Relaxed structures: GeTe

In a sheet of GeTe, every Te atom was replaced by S or Se. Each began in the structure of GeTe, and the atoms and the in-plane lattice relaxed within its symmetry.

A sheet of GeTe, relaxed in LDA (GPAW) (doubtful):
8
Lattice="10.1953 0 0 0 3.9404 0 0 0 16.4622" pbc="T T F"
Te 8.368 0 6.542
Te 1.828 1.97 6.542
Ge 1.038 0 8.243
Ge 6.135 0 8.22
Ge 4.06 1.97 8.22
Ge 9.158 1.97 8.243
Te 3.27 0 9.92
Te 6.925 1.97 9.92

A sheet of GeS, relaxed in LDA (GPAW):
8
Lattice="10.1642 0 0 0 3.5456 0 0 0 16.1721" pbc="T T F"
S 8.571 0 6.881
S 1.593 1.773 6.881
Ge 6.265 0 7.727
Ge 3.899 1.773 7.727
Ge 1.183 0 8.445
Ge 8.982 1.773 8.445
S 3.489 0 9.291
S 6.675 1.773 9.291

A sheet of GeSe, held on the lattice of GeTe, relaxed in LDA (GPAW):
8
Lattice="10.1907 0 0 0 3.9414 0 0 0 16.4622" pbc="T T F"
Se 8.579 0 6.908
Se 1.612 1.971 6.908
Ge 6.216 0 7.985
Ge 3.975 1.971 7.985
Ge 1.12 0 8.477
Ge 9.07 1.971 8.477
Se 3.484 0 9.554
Se 6.707 1.971 9.554
